Relaxed structures: Ga7BAs4Sb4

In Ga7BAs4Sb4, one As atom in 8 (site 1 of 4) was replaced by Si, Ge or Sn. All runs used one cell of 32 atoms, in which the atoms and the lattice relaxed.

Ga7BAs4Sb4 (P1), relaxed in r2SCAN:
32
Lattice="6.7593 2.0542 0.0006 0.0018 8.2109 0.0002 4.3016 -2.0514 14.0214" pbc="T T T"
Sb 2.456 4.105 0.389
Sb 2.457 8.21 0.389
Ga 3.01 2.053 1.864
Ga 3.011 6.158 1.864
Sb 5.582 2.055 2.236
Sb 5.583 6.16 2.236
Ga 6.263 4.108 3.7
Ga 6.264 8.213 3.701
As 1.923 2.053 4.035
As 1.924 6.159 4.036
Ga 2.596 0.001 5.231
Ga 2.597 4.107 5.232
As 4.969 4.105 5.812
As 4.97 8.211 5.813
Ga 5.444 2.052 7.145
Ga 5.445 6.158 7.145
Sb 8.061 2.052 7.506
Sb 8.062 6.158 7.506
Ga 8.696 4.106 8.952
Ga 8.697 8.211 8.952
As 4.402 2.05 9.409
As 4.403 6.156 9.409
B 4.984 0.007 10.407
B 4.985 4.112 10.407
As 7.049 0.003 10.825
As 7.05 4.109 10.826
Ga 7.79 2.057 12.004
Ga 7.791 6.163 12.004
Sb 10.434 2.056 12.317
Sb 10.434 6.162 12.317
Ga 10.981 4.109 13.85
Ga 10.982 8.215 13.85

Ga7BAs4Sb4 (P1), relaxed in PBEsol:
32
Lattice="6.7393 2.0449 -0.0016 0.0022 8.1724 -0.0008 4.2846 -2.0433 13.9907" pbc="T T T"
Sb 2.45 4.085 0.378
Sb 2.451 8.172 0.378
Ga 2.999 2.043 1.861
Ga 3 6.129 1.861
Sb 5.566 2.043 2.222
Sb 5.567 6.13 2.222
Ga 6.242 4.087 3.696
Ga 6.243 8.174 3.695
As 1.917 2.043 4.03
As 1.918 6.129 4.029
Ga 2.593 0.001 5.226
Ga 2.594 4.087 5.225
As 4.96 4.085 5.807
As 4.961 8.172 5.806
Ga 5.426 2.043 7.142
Ga 5.427 6.129 7.142
Sb 8.039 2.042 7.493
Sb 8.04 6.129 7.493
Ga 8.677 4.086 8.945
Ga 8.678 8.172 8.945
As 4.394 2.04 9.406
As 4.395 6.126 9.406
B 4.958 0.005 10.368
B 4.959 4.091 10.367
As 7.01 0.002 10.793
As 7.011 4.088 10.793
Ga 7.76 2.046 11.965
Ga 7.761 6.133 11.965
Sb 10.396 2.047 12.266
Sb 10.398 6.133 12.266
Ga 10.94 4.091 13.808
Ga 10.941 8.177 13.808

Ga7BAs4Sb4 (P1), relaxed in HSE06:
32
Lattice="6.7678 2.0486 0.0056 -0.0005 8.1962 0 4.3185 -2.0493 14.0703" pbc="T T T"
Sb 2.461 4.098 0.389
Sb 2.46 8.196 0.389
Ga 3.016 2.049 1.869
Ga 3.016 6.147 1.869
Sb 5.591 2.049 2.242
Sb 5.591 6.147 2.242
Ga 6.272 4.098 3.714
Ga 6.272 8.196 3.714
As 1.929 2.049 4.046
As 1.929 6.147 4.046
Ga 2.603 0 5.252
Ga 2.603 4.098 5.252
As 4.981 4.099 5.835
As 4.981 8.197 5.835
Ga 5.459 2.05 7.177
Ga 5.459 6.148 7.177
Sb 8.081 2.049 7.536
Sb 8.08 6.147 7.536
Ga 8.709 4.098 8.993
Ga 8.709 8.196 8.993
As 4.416 2.051 9.45
As 4.416 6.149 9.45
B 4.992 -0.002 10.448
B 4.992 4.097 10.448
As 7.058 -0.001 10.867
As 7.057 4.097 10.867
Ga 7.809 2.048 12.05
Ga 7.809 6.146 12.05
Sb 10.46 2.048 12.358
Sb 10.46 6.146 12.358
Ga 11.007 4.097 13.902
Ga 11.007 8.195 13.902

Si substituting for As (site 1 of 4) in Ga7BAs4Sb4 (P1), 1 in 8, relaxed in r2SCAN:
32
Lattice="6.7668 2.0342 0.0101 0.0048 8.1209 -0.0017 4.3258 -2.0307 14.1024" pbc="T T T"
Sb 2.47 4.072 0.372
Sb 2.47 8.113 0.378
Ga 2.999 2.036 1.904
Ga 2.97 6.088 1.941
Sb 5.556 6.112 2.238
Sb 5.569 2.014 2.26
Ga 6.287 4.073 3.755
Ga 6.339 8.111 3.796
As 1.935 2.032 4.081
Si 1.925 6.089 4.05
Ga 2.59 -0.063 5.223
Ga 2.607 4.123 5.22
As 4.976 4.052 5.854
As 4.959 8.13 5.853
Ga 5.482 2.025 7.195
Ga 5.479 6.097 7.181
Sb 8.098 2.043 7.539
Sb 8.099 6.083 7.529
Ga 8.722 4.066 9.018
Ga 8.726 8.121 8.992
As 4.422 2.033 9.461
As 4.425 6.088 9.453
B 5.004 -0.001 10.461
B 5.006 4.064 10.464
As 7.073 0.001 10.869
As 7.072 4.065 10.89
Ga 7.819 2.025 12.067
Ga 7.819 6.102 12.073
Sb 10.467 2.034 12.391
Sb 10.467 6.097 12.393
Ga 11.023 4.064 13.965
Ga 11.021 8.126 13.969

Si substituting for As (site 1 of 4) in Ga7BAs4Sb4 (P1), 1 in 8, relaxed in PBEsol:
32
Lattice="6.745 2.0257 0.0087 0.0052 8.0859 -0.0026 4.3094 -2.0232 14.0539" pbc="T T T"
Sb 2.468 4.054 0.363
Sb 2.467 8.077 0.37
Ga 2.984 2.027 1.898
Ga 2.958 6.061 1.934
Sb 5.55 2.002 2.246
Sb 5.537 6.088 2.223
Ga 6.264 4.056 3.737
Ga 6.316 8.075 3.783
Si 1.917 6.063 4.04
As 1.928 2.024 4.073
Ga 2.584 -0.062 5.207
Ga 2.603 4.104 5.203
As 4.964 4.034 5.839
As 4.945 8.096 5.838
Ga 5.464 2.017 7.182
Ga 5.46 6.07 7.166
Sb 8.075 2.035 7.516
Sb 8.076 6.055 7.504
Ga 8.698 4.049 9.002
Ga 8.703 8.085 8.97
As 4.41 2.024 9.446
As 4.414 6.061 9.436
B 4.981 -0.002 10.415
B 4.983 4.045 10.418
As 7.034 0 10.825
As 7.033 4.046 10.849
Ga 7.792 2.014 12.016
Ga 7.791 6.076 12.022
Sb 10.431 2.024 12.331
Sb 10.431 6.07 12.332
Ga 10.985 4.046 13.907
Ga 10.982 8.091 13.911

Ge substituting for As (site 1 of 4) in Ga7BAs4Sb4 (P1), 1 in 8, relaxed in r2SCAN:
32
Lattice="6.773 2.0357 0.01 0.0032 8.1324 -0.0005 4.3296 -2.0323 14.1176" pbc="T T T"
Sb 2.469 4.07 0.361
Sb 2.47 8.13 0.374
Ga 2.999 2.04 1.902
Ga 2.981 6.092 1.913
Sb 5.562 6.118 2.238
Sb 5.57 2.026 2.258
Ga 6.29 4.081 3.758
Ga 6.312 8.128 3.794
As 1.933 2.035 4.078
Ge 1.923 6.098 4.055
Ga 2.596 -0.04 5.247
Ga 2.616 4.106 5.242
As 4.987 4.056 5.865
As 4.963 8.146 5.871
Ga 5.492 2.03 7.211
Ga 5.483 6.105 7.193
Sb 8.105 6.087 7.544
Sb 8.107 2.05 7.559
Ga 8.729 4.073 9.04
Ga 8.737 8.13 9
As 4.426 2.038 9.475
As 4.43 6.096 9.466
B 5.011 -0.001 10.471
B 5.012 4.069 10.48
As 7.081 0 10.875
As 7.078 4.071 10.91
Ga 7.827 2.023 12.075
Ga 7.825 6.114 12.085
Sb 10.476 2.032 12.401
Sb 10.474 6.103 12.408
Ga 11.029 4.066 13.975
Ga 11.029 8.136 13.982

Ge substituting for As (site 1 of 4) in Ga7BAs4Sb4 (P1), 1 in 8, relaxed in PBEsol:
32
Lattice="6.7523 2.0281 0.0092 0.005 8.096 -0.0016 4.3146 -2.0242 14.0716" pbc="T T T"
Sb 2.468 4.053 0.352
Sb 2.467 8.095 0.366
Ga 2.987 2.033 1.897
Ga 2.969 6.066 1.905
Sb 5.553 2.012 2.245
Sb 5.545 6.088 2.218
Ga 6.268 4.061 3.743
Ga 6.289 8.085 3.78
Ge 1.917 6.071 4.045
As 1.927 2.027 4.071
Ga 2.59 -0.038 5.235
Ga 2.614 4.086 5.229
As 4.977 4.036 5.852
As 4.952 8.109 5.857
Ga 5.477 2.02 7.2
Ga 5.466 6.076 7.179
Sb 8.086 2.043 7.54
Sb 8.084 6.058 7.522
Ga 8.708 4.057 9.027
Ga 8.718 8.093 8.98
As 4.417 2.028 9.462
As 4.422 6.067 9.451
B 4.988 0 10.427
B 4.99 4.054 10.435
As 7.044 0.001 10.831
As 7.04 4.054 10.872
Ga 7.803 2.014 12.024
Ga 7.799 6.09 12.036
Sb 10.443 2.028 12.343
Sb 10.441 6.08 12.348
Ga 10.997 4.052 13.917
Ga 10.993 8.103 13.927

Sn substituting for As (site 1 of 4) in Ga7BAs4Sb4 (P1), 1 in 8, relaxed in r2SCAN:
32
Lattice="6.807 2.046 0.0104 0.0004 8.1828 -0.0009 4.3534 -2.0471 14.1802" pbc="T T T"
Sb 2.477 4.06 0.309
Sb 2.477 8.212 0.35
Ga 3.037 6.116 1.757
Ga 3.007 2.065 1.895
Sb 5.594 6.129 2.219
Sb 5.578 2.051 2.256
Ga 6.307 4.097 3.766
Ga 6.187 8.173 3.782
Sn 1.92 6.132 4.044
As 1.93 2.05 4.08
Ga 2.674 4.034 5.342
Ga 2.619 0.056 5.361
As 5.047 4.06 5.913
As 4.982 8.208 5.941
Ga 5.509 6.134 7.236
Ga 5.545 2.043 7.279
Sb 8.155 2.078 7.648
Sb 8.144 6.102 7.602
Ga 8.798 8.168 9.031
Ga 8.774 4.106 9.134
As 4.453 2.055 9.536
As 4.46 6.125 9.516
B 5.044 -0.001 10.522
B 5.043 4.094 10.542
As 7.123 -0.005 10.894
As 7.11 4.097 10.991
Ga 7.878 2.014 12.101
Ga 7.862 6.17 12.13
Sb 10.533 2.042 12.452
Sb 10.522 6.145 12.465
Ga 11.089 4.093 14.011
Ga 11.08 8.186 14.035

Sn substituting for As (site 1 of 4) in Ga7BAs4Sb4 (P1), 1 in 8, relaxed in PBEsol:
32
Lattice="6.7756 2.0405 0.012 0.0018 8.1561 -0.0004 4.3358 -2.0387 14.1403" pbc="T T T"
Sb 2.468 4.041 0.302
Sb 2.469 8.193 0.345
Ga 3.01 6.096 1.747
Ga 2.989 2.059 1.897
Sb 5.559 2.049 2.243
Sb 5.567 6.111 2.208
Ga 6.273 4.087 3.758
Ga 6.153 8.148 3.769
Sn 1.918 6.112 4.042
As 1.92 2.045 4.077
Ga 2.666 4.019 5.334
Ga 2.609 0.058 5.35
As 5.033 4.046 5.907
As 4.971 8.184 5.934
Ga 5.485 6.114 7.229
Ga 5.525 2.037 7.274
Sb 8.128 2.077 7.641
Sb 8.111 6.079 7.591
Ga 8.774 8.139 9.015
Ga 8.747 4.096 9.133
As 4.447 2.05 9.532
As 4.454 6.105 9.511
B 5.017 0.001 10.477
B 5.019 4.081 10.5
As 7.079 -0.003 10.851
As 7.065 4.087 10.965
Ga 7.841 2.006 12.054
Ga 7.824 6.157 12.087
Sb 10.486 2.039 12.396
Sb 10.475 6.128 12.41
Ga 11.033 4.083 13.96
Ga 11.027 8.163 13.982

Sn substituting for As (site 1 of 4) in Ga7BAs4Sb4 (P1), 1 in 8, relaxed in HSE06:
32
Lattice="6.8114 2.0373 0.0169 -0.0053 8.1666 0.002 4.3704 -2.0411 14.244" pbc="T T T"
Sb 2.482 4.048 0.306
Sb 2.477 8.198 0.347
Ga 3.033 6.103 1.757
Ga 3.009 2.059 1.9
Sb 5.598 6.117 2.234
Sb 5.586 2.048 2.265
Ga 6.308 4.089 3.79
Ga 6.183 8.159 3.806
Sn 1.923 6.118 4.05
As 1.933 2.044 4.091
Ga 2.624 0.054 5.394
Ga 2.678 4.023 5.377
As 5.057 4.053 5.949
As 4.991 8.191 5.977
Ga 5.555 2.039 7.325
Ga 5.518 6.122 7.283
Sb 8.155 6.086 7.643
Sb 8.17 2.076 7.689
Ga 8.803 8.149 9.083
Ga 8.782 4.096 9.191
As 4.463 2.053 9.589
As 4.467 6.117 9.57
B 5.052 -0.01 10.579
B 5.049 4.083 10.602
As 7.133 -0.008 10.943
As 7.116 4.089 11.046
Ga 7.895 2.006 12.159
Ga 7.877 6.157 12.191
Sb 10.556 2.033 12.511
Sb 10.542 6.128 12.525
Ga 11.109 4.08 14.083
Ga 11.098 8.165 14.104
